Trigonal TiNbCo3Al3 from first principles

The starting structure is that of TiCo3 (Pm-3m), with 1/2 of the Ti replaced by Nb and 1/2 of the Co replaced by Al in one ordered arrangement.

r2SCAN: meta-GGA DFT (VASP), gave the structure
PBEsol: plane-wave DFT (VASP), relaxed for itself
MACE-MPA-0: machine-learned potential, relaxed for itself
SCAN: meta-GGA DFT (VASP), at the r2SCAN geometry

Computing times, on virtual CPUs of a shared Intel Xeon server
Method | k-points | One run
r2SCAN (VASP) | 9×9×9 | not given
r2SCAN (GPAW) | 9×9×9 | 2.2 min on 8 CPUs
PBEsol (VASP) | 9×9×9 | not given
SCAN (VASP) | 9×9×9 | not given
MACE-MPA-0 | n/a | under 1 s on 1 CPU
One run is the wall time to compute the 8-atom cell from scratch, at fixed geometry with those k-points, plus any analysis of its bands, orbitals and charges, which differs between methods.

The properties listed below are for a state with no moment on Co. The density of states is a broadened average over interpolated bands, and can be 20% or more from the value at the Fermi level itself.

data_TiNbCo3Al3
_symmetry_space_group_name_H-M 'R-3m'
_symmetry_Int_Tables_number 166
_cell_length_a 5.375
_cell_length_b 5.375
_cell_length_c 12.765
_cell_angle_alpha 90
_cell_angle_beta 90
_cell_angle_gamma 120
loop_
_atom_site_label
_atom_site_fract_x
_atom_site_fract_y
_atom_site_fract_z
Al1 0 0.5 0
Ti1 0 0 0
Co1 0 0.5 0.5
Nb1 0 0 0.5

Method | Formation energy (eV/atom) | Volume per atom (Å³) | Bulk modulus (GPa) | Density of states at E_F (states/eV per atom)
r2SCAN | −0.209 | 13.31 | n/a | 0.49
PBEsol | −0.271 | 13.16 | n/a | 0.65
MACE-MPA-0 | −0.237 | 13.61 | 140 | n/a
SCAN | n/a | n/a | n/a | 0.42

It has no band gap in r2SCAN, and the states at the Fermi level are mainly Co d.

At 0 K, MACE-MPA-0 finds it unstable, with imaginary vibration at the zone centre (down to 68i cm⁻¹).